Relaxed structures: Ca2In

Films of Ca2In with (010) faces were cut to different thicknesses. Each has the bulk's composition, and bare surfaces. The in-plane lattice was held at the bulk's, and all atoms relaxed.

Ca2In (Pnma), relaxed in PBEsol (GPAW):
{"group": "Pnma", "cell": {"a": 7.097, "b": 5.301, "c": 9.838}, "sites": [["Ca", "4c", 0.0353, 0.25, 0.2971], ["Ca", "4c", 0.1745, 0.25, 0.9338], ["In", "4c", 0.2213, 0.25, 0.6114]]}

The (010) surface of Ca2In (Pnma), 5.3 Å film, relaxed in PBEsol (GPAW):
12
Lattice="9.8379 0 0 0 7.0973 0 0 0 15.6542" pbc="T T F"
Ca 8.544 1.666 6.036
Ca 6.213 5.214 6.036
Ca 2.665 0.003 6.733
Ca 2.254 3.552 6.733
In 5.386 2.058 6.957
In 9.37 5.606 6.957
In 0.468 1.491 8.697
In 4.451 5.04 8.697
Ca 7.584 3.545 8.921
Ca 7.173 7.094 8.921
Ca 3.625 1.883 9.618
Ca 1.294 5.431 9.618

The (010) surface of Ca2In (Pnma), 8.0 Å film, relaxed in PBEsol (GPAW):
18
Lattice="9.8379 0 0 0 7.0973 0 0 0 18.3084" pbc="T T F"
Ca 8.923 1.38 6.344
Ca 5.834 4.929 6.344
Ca 2.786 0.153 6.567
In 5.713 1.409 6.626
Ca 2.133 3.702 6.567
In 9.044 4.957 6.626
In 0.803 2.093 9.154
Ca 4.144 2.349 9.154
Ca 7.623 3.378 9.154
In 4.116 5.642 9.154
Ca 0.775 5.897 9.154
Ca 7.134 6.926 9.154
Ca 2.786 0.153 11.741
In 5.713 1.409 11.682
Ca 2.133 3.702 11.741
In 9.044 4.957 11.682
Ca 8.923 1.38 11.965
Ca 5.834 4.929 11.965

The (010) surface of Ca2In (Pnma), 10.6 Å film, relaxed in PBEsol (GPAW):
24
Lattice="9.8379 0 0 0 7.0973 0 0 0 20.9626" pbc="T T F"
Ca 8.725 1.778 5.927
Ca 6.032 5.327 5.927
In 5.464 1.841 6.523
In 9.293 5.39 6.523
Ca 2.473 0.016 6.558
Ca 2.446 3.564 6.558
In 0.615 1.76 8.72
In 4.304 5.308 8.72
Ca 7.366 0.014 8.759
Ca 7.391 3.563 8.759
Ca 4.016 1.777 9.361
Ca 0.903 5.325 9.361
Ca 8.935 1.772 11.601
Ca 5.822 5.32 11.601
In 5.534 1.789 12.243
Ca 2.447 3.534 12.203
In 9.223 5.338 12.243
Ca 2.472 7.083 12.203
In 0.545 1.707 14.44
Ca 7.392 3.533 14.405
In 4.374 5.256 14.44
Ca 7.365 7.082 14.405
Ca 3.806 1.77 15.036
Ca 1.113 5.319 15.036
